Relaxed structures: Zr3RuFe2

One point defect at a time was put into Zr3RuFe2: Zr vacancy (8-fold site); Zr vacancy (14-fold site); Ru vacancy. The perfect cell has 24 atoms. Its lattice was held, and the atoms relaxed.

Zr3RuFe2 (P4/mmm), spin-polarized, relaxed in r2SCAN (doubtful):
{"group": "P4/mmm", "cell": {"a": 3.227, "c": 9.71}, "sites": [["Fe", "2h", 0.5, 0.5, 0.1672], ["Ru", "1d", 0.5, 0.5, 0.5], ["Zr", "1a", 0, 0, 0], ["Zr", "2g", 0, 0, 0.33]]}

A neutral Zr vacancy (8-fold site) in Zr3RuFe2 (P4/mmm), 24-atom cell, spin-polarized, relaxed in PBEsol:
{"group": "I4/mmm", "cell": {"a": 6.337, "c": 18.932}, "sites": [["Fe", "16m", 0.2414, 0.2414, 0.4167], ["Ru", "8f", 0.25, 0.25, 0.25], ["Zr", "2b", 0, 0, 0.5], ["Zr", "4c", 0, 0.5, 0], ["Zr", "4e", 0, 0, 0.1498], ["Zr", "4e", 0, 0, 0.3334], ["Zr", "8g", 0, 0.5, 0.1637]]}

A neutral Zr vacancy (8-fold site) in Zr3RuFe2 (P4/mmm), 24-atom cell, spin-polarized, relaxed in r2SCAN (doubtful):
{"group": "I4/mmm", "cell": {"a": 6.454, "c": 19.42}, "sites": [["Fe", "16m", 0.25, 0.25, 0.0816], ["Ru", "8f", 0.25, 0.25, 0.25], ["Zr", "2b", 0, 0, 0.5], ["Zr", "4c", 0, 0.5, 0], ["Zr", "4e", 0, 0, 0.1606], ["Zr", "4e", 0, 0, 0.3309], ["Zr", "8g", 0, 0.5, 0.1648]]}

A neutral Zr vacancy (14-fold site) in Zr3RuFe2 (P4/mmm), 24-atom cell, spin-polarized, relaxed in PBEsol:
{"group": "I4mm", "cell": {"a": 6.337, "c": 18.932}, "sites": [["Fe", "8c", 0.2413, 0.2413, 0.5809], ["Fe", "8c", 0.2496, 0.2496, 0.9178], ["Ru", "8c", 0.2477, 0.2477, 0.7502], ["Zr", "2a", 0, 0, 0.0138], ["Zr", "2a", 0, 0, 0.3283], ["Zr", "2a", 0, 0, 0.4978], ["Zr", "2a", 0, 0, 0.6634], ["Zr", "2a", 0, 0, 0.8388], ["Zr", "4b", 0, 0.5, 0.0003], ["Zr", "4b", 0, 0.5, 0.1638], ["Zr", "4b", 0, 0.5, 0.3352]]}

A neutral Zr vacancy (14-fold site) in Zr3RuFe2 (P4/mmm), 24-atom cell, spin-polarized, relaxed in r2SCAN (doubtful):
{"group": "I4mm", "cell": {"a": 6.454, "c": 19.42}, "sites": [["Fe", "8c", 0.2475, 0.2475, 0.4163], ["Fe", "8c", 0.2476, 0.2476, 0.085], ["Ru", "8c", 0.2457, 0.2457, 0.7498], ["Zr", "2a", 0, 0, 0.0034], ["Zr", "2a", 0, 0, 0.3244], ["Zr", "2a", 0, 0, 0.4931], ["Zr", "2a", 0, 0, 0.665], ["Zr", "2a", 0, 0, 0.8351], ["Zr", "4b", 0, 0.5, 0.0011], ["Zr", "4b", 0, 0.5, 0.1693], ["Zr", "4b", 0, 0.5, 0.3349]]}

A neutral Ru vacancy in Zr3RuFe2 (P4/mmm), 24-atom cell, spin-polarized, relaxed in PBEsol:
{"group": "I4/mmm", "cell": {"a": 6.337, "c": 18.932}, "sites": [["Fe", "4e", 0, 0, 0.1648], ["Fe", "4e", 0, 0, 0.33], ["Fe", "8g", 0, 0.5, 0.1675], ["Ru", "2a", 0, 0, 0], ["Ru", "4c", 0, 0.5, 0], ["Zr", "8f", 0.25, 0.25, 0.25], ["Zr", "16m", 0.2469, 0.2469, 0.4145]]}

A neutral Ru vacancy in Zr3RuFe2 (P4/mmm), 24-atom cell, spin-polarized, relaxed in r2SCAN (doubtful):
{"group": "I4/mmm", "cell": {"a": 6.454, "c": 19.42}, "sites": [["Fe", "4e", 0, 0, 0.1636], ["Fe", "4e", 0, 0, 0.3317], ["Fe", "8g", 0, 0.5, 0.1655], ["Ru", "2a", 0, 0, 0], ["Ru", "4c", 0, 0.5, 0], ["Zr", "8f", 0.25, 0.25, 0.25], ["Zr", "16m", 0.2486, 0.2486, 0.4152]]}
